Relaxed structures: AcSCl

Biaxial strain was applied to AcSCl in the (111) plane. Positive strain is tensile. The atoms and the rest of the lattice relaxed, so that the only stress is the imposed one.

AcSCl (F-43m), relaxed in BEEF-vdW (VASP):
{"group": "F-43m", "cell": {"a": 7.096}, "sites": [["Ac", "4a", 0, 0, 0], ["Cl", "4d", 0.25, 0.25, 0.75], ["S", "4c", 0.25, 0.25, 0.25]]}

AcSCl (F-43m), relaxed in BLYP+SOC (our DFT code):
{"group": "F-43m", "cell": {"a": 7.188}, "sites": [["Ac", "4a", 0, 0, 0], ["Cl", "4d", 0.25, 0.25, 0.75], ["S", "4c", 0.25, 0.25, 0.25]]}

AcSCl (F-43m), relaxed in r2SCAN+D4 (our DFT code):
{"group": "F-43m", "cell": {"a": 7.036}, "sites": [["Ac", "4a", 0, 0, 0], ["Cl", "4d", 0.25, 0.25, 0.75], ["S", "4c", 0.25, 0.25, 0.25]]}

AcSCl (F-43m), relaxed in HSE12 (VASP):
{"group": "F-43m", "cell": {"a": 7.028}, "sites": [["Ac", "4a", 0, 0, 0], ["Cl", "4d", 0.25, 0.25, 0.75], ["S", "4c", 0.25, 0.25, 0.25]]}

AcSCl (F-43m), -1% biaxial strain in the (111) plane, relaxed in r2SCAN (our DFT code):
{"group": "R3m", "cell": {"a": 4.942, "c": 12.372}, "sites": [["Ac", "3a", 0, 0, 0.0003], ["Cl", "3a", 0, 0, 0.2483], ["S", "3a", 0, 0, 0.7513]]}

AcSCl (F-43m), -1% biaxial strain in the (111) plane, relaxed in PBEsol (VASP):
{"group": "R3m", "cell": {"a": 4.87, "c": 12.191}, "sites": [["Ac", "3a", 0, 0, 0.9997], ["Cl", "3a", 0, 0, 0.7518], ["S", "3a", 0, 0, 0.2484]]}

AcSCl (F-43m), -1% biaxial strain in the (111) plane, relaxed in BEEF-vdW (VASP):
{"group": "R3m", "cell": {"a": 4.967, "c": 12.441}, "sites": [["Ac", "3a", 0, 0, 0.9996], ["Cl", "3a", 0, 0, 0.7517], ["S", "3a", 0, 0, 0.2487]]}

AcSCl (F-43m), -1% biaxial strain in the (111) plane, relaxed in HSE06 (VASP):
{"group": "R3m", "cell": {"a": 4.925, "c": 12.326}, "sites": [["Ac", "3a", 0, 0, 0.9997], ["Cl", "3a", 0, 0, 0.7517], ["S", "3a", 0, 0, 0.2487]]}

AcSCl (F-43m), -1% biaxial strain in the (111) plane, relaxed in HSE12 (VASP):
{"group": "R3m", "cell": {"a": 4.92, "c": 12.316}, "sites": [["Ac", "3a", 0, 0, 0.9997], ["Cl", "3a", 0, 0, 0.7517], ["S", "3a", 0, 0, 0.2487]]}

AcSCl (F-43m), -0.5% biaxial strain in the (111) plane, relaxed in r2SCAN (our DFT code):
{"group": "R3m", "cell": {"a": 4.967, "c": 12.298}, "sites": [["Ac", "3a", 0, 0, 0.9998], ["Cl", "3a", 0, 0, 0.7509], ["S", "3a", 0, 0, 0.2493]]}

AcSCl (F-43m), -0.5% biaxial strain in the (111) plane, relaxed in PBEsol (VASP):
{"group": "R3m", "cell": {"a": 4.894, "c": 12.12}, "sites": [["Ac", "3a", 0, 0, 0.9999], ["Cl", "3a", 0, 0, 0.7509], ["S", "3a", 0, 0, 0.2492]]}

AcSCl (F-43m), -0.5% biaxial strain in the (111) plane, relaxed in BEEF-vdW (VASP):
{"group": "R3m", "cell": {"a": 4.992, "c": 12.364}, "sites": [["Ac", "3a", 0, 0, 0.0002], ["Cl", "3a", 0, 0, 0.2491], ["S", "3a", 0, 0, 0.7506]]}

AcSCl (F-43m), -0.5% biaxial strain in the (111) plane, relaxed in HSE06 (VASP):
{"group": "R3m", "cell": {"a": 4.95, "c": 12.256}, "sites": [["Ac", "3a", 0, 0, 0.9998], ["Cl", "3a", 0, 0, 0.7508], ["S", "3a", 0, 0, 0.2493]]}

AcSCl (F-43m), -0.5% biaxial strain in the (111) plane, relaxed in HSE12 (VASP):
{"group": "R3m", "cell": {"a": 4.945, "c": 12.244}, "sites": [["Ac", "3a", 0, 0, 0.0002], ["Cl", "3a", 0, 0, 0.2492], ["S", "3a", 0, 0, 0.7507]]}

AcSCl (F-43m), +0.5% biaxial strain in the (111) plane, relaxed in r2SCAN (our DFT code):
{"group": "R3m", "cell": {"a": 5.017, "c": 12.157}, "sites": [["Ac", "3a", 0, 0, 0.0002], ["Cl", "3a", 0, 0, 0.7491], ["S", "3a", 0, 0, 0.2507]]}

AcSCl (F-43m), +0.5% biaxial strain in the (111) plane, relaxed in PBEsol (VASP):
{"group": "R3m", "cell": {"a": 4.943, "c": 11.979}, "sites": [["Ac", "3a", 0, 0, 0.9999], ["Cl", "3a", 0, 0, 0.251], ["S", "3a", 0, 0, 0.7492]]}

AcSCl (F-43m), +0.5% biaxial strain in the (111) plane, relaxed in BEEF-vdW (VASP):
{"group": "R3m", "cell": {"a": 5.043, "c": 12.217}, "sites": [["Ac", "3a", 0, 0, 0.0002], ["Cl", "3a", 0, 0, 0.7491], ["S", "3a", 0, 0, 0.2507]]}

AcSCl (F-43m), +0.5% biaxial strain in the (111) plane, relaxed in HSE06 (VASP):
{"group": "R3m", "cell": {"a": 5.0, "c": 12.113}, "sites": [["Ac", "3a", 0, 0, 0.0002], ["Cl", "3a", 0, 0, 0.7491], ["S", "3a", 0, 0, 0.2507]]}

AcSCl (F-43m), +0.5% biaxial strain in the (111) plane, relaxed in HSE12 (VASP):
{"group": "R3m", "cell": {"a": 4.995, "c": 12.104}, "sites": [["Ac", "3a", 0, 0, 0.0002], ["Cl", "3a", 0, 0, 0.7491], ["S", "3a", 0, 0, 0.2507]]}

AcSCl (F-43m), +1% biaxial strain in the (111) plane, relaxed in r2SCAN (our DFT code):
{"group": "R3m", "cell": {"a": 5.042, "c": 12.087}, "sites": [["Ac", "3a", 0, 0, 0.9997], ["Cl", "3a", 0, 0, 0.2518], ["S", "3a", 0, 0, 0.7486]]}

AcSCl (F-43m), +1% biaxial strain in the (111) plane, relaxed in PBEsol (VASP):
{"group": "R3m", "cell": {"a": 4.968, "c": 11.91}, "sites": [["Ac", "3a", 0, 0, 0.0003], ["Cl", "3a", 0, 0, 0.7481], ["S", "3a", 0, 0, 0.2516]]}

AcSCl (F-43m), +1% biaxial strain in the (111) plane, relaxed in BEEF-vdW (VASP):
{"group": "R3m", "cell": {"a": 5.068, "c": 12.146}, "sites": [["Ac", "3a", 0, 0, 0.0004], ["Cl", "3a", 0, 0, 0.7482], ["S", "3a", 0, 0, 0.2513]]}

AcSCl (F-43m), +1% biaxial strain in the (111) plane, relaxed in BLYP+SOC (our DFT code):
{"group": "R3m", "cell": {"a": 5.134, "c": 12.305}, "sites": [["Ac", "3a", 0, 0, 0.0005], ["Cl", "3a", 0, 0, 0.7484], ["S", "3a", 0, 0, 0.2512]]}

AcSCl (F-43m), +1% biaxial strain in the (111) plane, relaxed in r2SCAN+D4 (our DFT code):
{"group": "R3m", "cell": {"a": 5.025, "c": 12.046}, "sites": [["Ac", "3a", 0, 0, 0.0003], ["Cl", "3a", 0, 0, 0.7482], ["S", "3a", 0, 0, 0.2515]]}

AcSCl (F-43m), +1% biaxial strain in the (111) plane, relaxed in HSE06 (VASP):
{"group": "R3m", "cell": {"a": 5.025, "c": 12.048}, "sites": [["Ac", "3a", 0, 0, 0.0003], ["Cl", "3a", 0, 0, 0.7483], ["S", "3a", 0, 0, 0.2514]]}

AcSCl (F-43m), +1% biaxial strain in the (111) plane, relaxed in HSE12 (VASP):
{"group": "R3m", "cell": {"a": 5.02, "c": 12.036}, "sites": [["Ac", "3a", 0, 0, 0.9997], ["Cl", "3a", 0, 0, 0.2517], ["S", "3a", 0, 0, 0.7486]]}

AcSCl (F-43m), +1% biaxial strain in the (111) plane, other dimensions held, relaxed in r2SCAN (our DFT code):
{"group": "R3m", "cell": {"a": 5.042, "c": 12.227}, "sites": [["Ac", "3a", 0, 0, 0.9998], ["Cl", "3a", 0, 0, 0.2508], ["S", "3a", 0, 0, 0.7494]]}

AcSCl (F-43m), +1% biaxial strain in the (111) plane, other dimensions held, relaxed in PBEsol (VASP):
{"group": "R3m", "cell": {"a": 4.968, "c": 12.049}, "sites": [["Ac", "3a", 0, 0, 0.0001], ["Cl", "3a", 0, 0, 0.7492], ["S", "3a", 0, 0, 0.2507]]}

AcSCl (F-43m), +1% biaxial strain in the (111) plane, other dimensions held, relaxed in BEEF-vdW (VASP):
{"group": "R3m", "cell": {"a": 5.068, "c": 12.29}, "sites": [["Ac", "3a", 0, 0, 0.0002], ["Cl", "3a", 0, 0, 0.7492], ["S", "3a", 0, 0, 0.2506]]}

AcSCl (F-43m), +1% biaxial strain in the (111) plane, other dimensions held, relaxed in HSE06 (VASP):
{"group": "R3m", "cell": {"a": 5.025, "c": 12.186}, "sites": [["Ac", "3a", 0, 0, 0.0002], ["Cl", "3a", 0, 0, 0.7492], ["S", "3a", 0, 0, 0.2506]]}

AcSCl (F-43m), +1% biaxial strain in the (111) plane, other dimensions held, relaxed in HSE12 (VASP):
{"group": "R3m", "cell": {"a": 5.02, "c": 12.174}, "sites": [["Ac", "3a", 0, 0, 0.9998], ["Cl", "3a", 0, 0, 0.2508], ["S", "3a", 0, 0, 0.7494]]}
